CsPbClI2 (P4/mmm)

The starting structure is that of CsPbI3 (Pm-3m), with 1/3 of the I replaced by Cl in one ordered arrangement.

Method
VASP relaxed the cell in PBE, with PBE PAW potentials (Cl, I, Cs_sv, Pb_d), a 450 eV cutoff, Gaussian smearing of 0.02 eV. That geometry also served for G0W0@PBE (ABINIT). A copy was also relaxed with the machine-learned potential PET-OMat-S.

Computing times, on virtual CPUs of a shared server
Method | k-points | One run
PBE (VASP) | 4×4×5 | not given
r2SCAN (GPAW) | 4×4×5 | 3 min on 2 CPUs
HSE06 (PySCF) | 2×2×3 | not given
G0W0@PBE (ABINIT) | 2×2×2 | not given
PET-OMat-S | n/a | under 1 s on 1 CPU
One run is the wall time to compute the 5-atom cell from scratch, at fixed geometry with those k-points, plus any analysis of its bands, orbitals and charges, which differs between methods.

A machine-learned potential finds that this structure, once disturbed, distorts and gains at least 22 meV per atom. The G0W0@PBE gap is rough, as its k-mesh is coarse. Spin-orbit coupling is left out of the properties listed below, though the crystal holds I and Pb. The formation energy's elemental references include the I2 molecule.

Structure
The crystal is tetragonal (P4/mmm). Its primitive cell in JSON:
{"lattice_angstrom": [[6.4507, 0.0, 0.0], [0.0, 6.4507, 0.0], [0.0, 0.0, 5.6857]], "species": ["Cl", "I", "I", "Cs", "Pb"], "fractional": [[0.0, 0.0, 0.5], [0.0, 0.5, 0.0], [0.5, 0.0, 0.0], [0.5, 0.5, 0.5], [0.0, 0.0, 0.0]]}

Stability
At 0 K, PBE finds a vibration that is very soft or unstable.

Properties
Property | Method and value
Band gap (eV) | PBE gives 1.55, G0W0@PBE gives 2.49
Formation energy (eV/atom) | PBE gives −1.265, PET-OMat-S gives −1.318
Volume per atom (Å³) | PBE gives 47.32, PET-OMat-S gives 47.26
Bulk modulus (GPa) | PBE gives 17, PET-OMat-S gives 17

In PBE the gap is direct; the valence edge is mainly I p and Pb s; the conduction edge is mainly Pb p. Local-orbital PBEsol+D3 in the program SIESTA disagrees on the volume per atom, giving 42.48 Å³.